Relaxed structures: PbTe

The crystal structure of PbTe was changed from NiAs type to Pnma, wurtzite or rocksalt. The composition was held, and the atoms and the lattice relaxed within each structure's symmetry.

PbTe (P63/mmc), started as NiAs type, relaxed in r2SCAN (VASP):
{"group": "P6_3/mmc", "cell": {"a": 4.545, "c": 7.929}, "sites": [["Pb", "2a", 0, 0, 0], ["Te", "2c", "1/3", "2/3", 0.25]]}

PbTe (P63/mmc), started as NiAs type, relaxed in LDA (GPAW):
{"group": "P6_3/mmc", "cell": {"a": 4.411, "c": 7.76}, "sites": [["Pb", "2a", 0, 0, 0], ["Te", "2c", "1/3", "2/3", 0.25]]}

PbTe (Cmcm), relaxed in r2SCAN (VASP):
{"group": "Cmcm", "cell": {"a": 4.548, "b": 7.876, "c": 7.919}, "sites": [["Pb", "4a", 0, 0, 0], ["Te", "4c", 0, 0.3333, 0.75]]}

PbTe (Cmcm), relaxed in LDA (SIESTA):
{"group": "Cmcm", "cell": {"a": 4.446, "b": 7.702, "c": 7.824}, "sites": [["Pb", "4a", 0, 0, 0], ["Te", "4c", 0, 0.3332, 0.25]]}

PbTe (P63/mmc), started as wurtzite, unstable to distortion according to a learned potential, relaxed in r2SCAN (VASP):
{"group": "P6_3/mmc", "cell": {"a": 5.499, "c": 6.575}, "sites": [["Pb", "2d", "1/3", "2/3", 0.75], ["Te", "2c", "1/3", "2/3", 0.25]]}

PbTe (P63/mmc), started as wurtzite, unstable to distortion according to a learned potential, relaxed in LDA (SIESTA):
{"group": "P6_3/mmc", "cell": {"a": 5.403, "c": 6.46}, "sites": [["Pb", "2d", "1/3", "2/3", 0.75], ["Te", "2c", "1/3", "2/3", 0.25]]}

PbTe (Fm-3m), relaxed in r2SCAN (VASP):
{"group": "Fm-3m", "cell": {"a": 6.536}, "sites": [["Pb", "4a", 0, 0, 0], ["Te", "4b", 0, 0, 0.5]]}
